Relaxed structures: K2TiF6

In K2TiF6, one K atom in 6 was replaced by Ca, Ba or Tl. All runs used one cell of 27 atoms, in which the atoms and the lattice relaxed.

K2TiF6 (P-3m1), relaxed in PBE (Quantum ESPRESSO):
{"group": "P-3m1", "cell": {"a": 5.825, "c": 4.765}, "sites": [["F", "6i", 0.1552, 0.3103, 0.7784], ["K", "2d", "1/3", "2/3", 0.3047], ["Ti", "1a", 0, 0, 0]]}

Ca substituting for K in K2TiF6 (P-3m1), 1 in 6, spin-polarized, relaxed in PBE (Quantum ESPRESSO):
{"group": "R3", "cell": {"a": 10.146, "c": 14.077}, "sites": [["Ca", "3a", 0, 0, 0.1405], ["F", "9b", 0.0251, 0.8288, 0.6062], ["F", "9b", 0.0291, 0.8489, 0.2537], ["F", "9b", 0.0525, 0.8361, 0.9067], ["F", "9b", 0.1366, 0.7987, 0.4143], ["F", "9b", 0.1701, 0.3671, 0.0669], ["F", "9b", 0.1912, 0.7621, 0.7339], ["K", "3a", 0, 0, 0.4437], ["K", "3a", 0, 0, 0.7659], ["K", "9b", 0.0038, 0.3175, 0.57], ["Ti", "9b", 0.0209, 0.6873, 0.9981]]}

Ba substituting for K in K2TiF6 (P-3m1), 1 in 6, spin-polarized, relaxed in PBE (Quantum ESPRESSO) (doubtful):
{"group": "R3", "cell": {"a": 10.088, "c": 14.178}, "sites": [["Ba", "3a", 0, 0, 0.433], ["F", "9b", 0.002, 0.8218, 0.925], ["F", "9b", 0.003, 0.8299, 0.26], ["F", "9b", 0.0065, 0.5169, 0.4081], ["F", "9b", 0.0076, 0.5093, 0.0756], ["F", "9b", 0.1624, 0.8194, 0.0741], ["F", "9b", 0.1646, 0.6736, 0.256], ["K", "3a", 0, 0, 0.0989], ["K", "3a", 0, 0, 0.7694], ["K", "9b", 0.0026, 0.3429, 0.5685], ["Ti", "9b", 0.0037, 0.6687, 0.3322]]}

Tl substituting for K in K2TiF6 (P-3m1), 1 in 6, relaxed in PBE (Quantum ESPRESSO):
{"group": "R3", "cell": {"a": 10.163, "c": 14.413}, "sites": [["F", "9b", 0.0067, 0.8247, 0.2602], ["F", "9b", 0.0071, 0.5169, 0.4069], ["F", "9b", 0.1511, 0.6686, 0.5934], ["F", "9b", 0.1548, 0.8155, 0.0724], ["F", "9b", 0.1585, 0.8233, 0.4075], ["F", "9b", 0.1586, 0.6705, 0.2596], ["K", "3a", 0, 0, 0.4358], ["K", "3a", 0, 0, 0.769], ["K", "9b", 0.0006, 0.3322, 0.8981], ["Ti", "9b", 0.0051, 0.6701, 0.3335], ["Tl", "3a", 0, 0, 0.1003]]}

Tl substituting for K in K2TiF6 (P-3m1), 1 in 6, relaxed in r2SCAN (VASP):
{"group": "R3", "cell": {"a": 9.944, "c": 13.869}, "sites": [["F", "9b", 0.0059, 0.8277, 0.2585], ["F", "9b", 0.0067, 0.5134, 0.4088], ["F", "9b", 0.1532, 0.668, 0.5904], ["F", "9b", 0.1578, 0.8188, 0.0747], ["F", "9b", 0.1611, 0.8263, 0.4094], ["F", "9b", 0.1614, 0.6706, 0.2576], ["K", "3a", 0, 0, 0.4343], ["K", "3a", 0, 0, 0.7682], ["K", "9b", 0.0006, 0.3322, 0.8996], ["Ti", "9b", 0.0047, 0.6697, 0.3335], ["Tl", "3a", 0, 0, 0.1002]]}
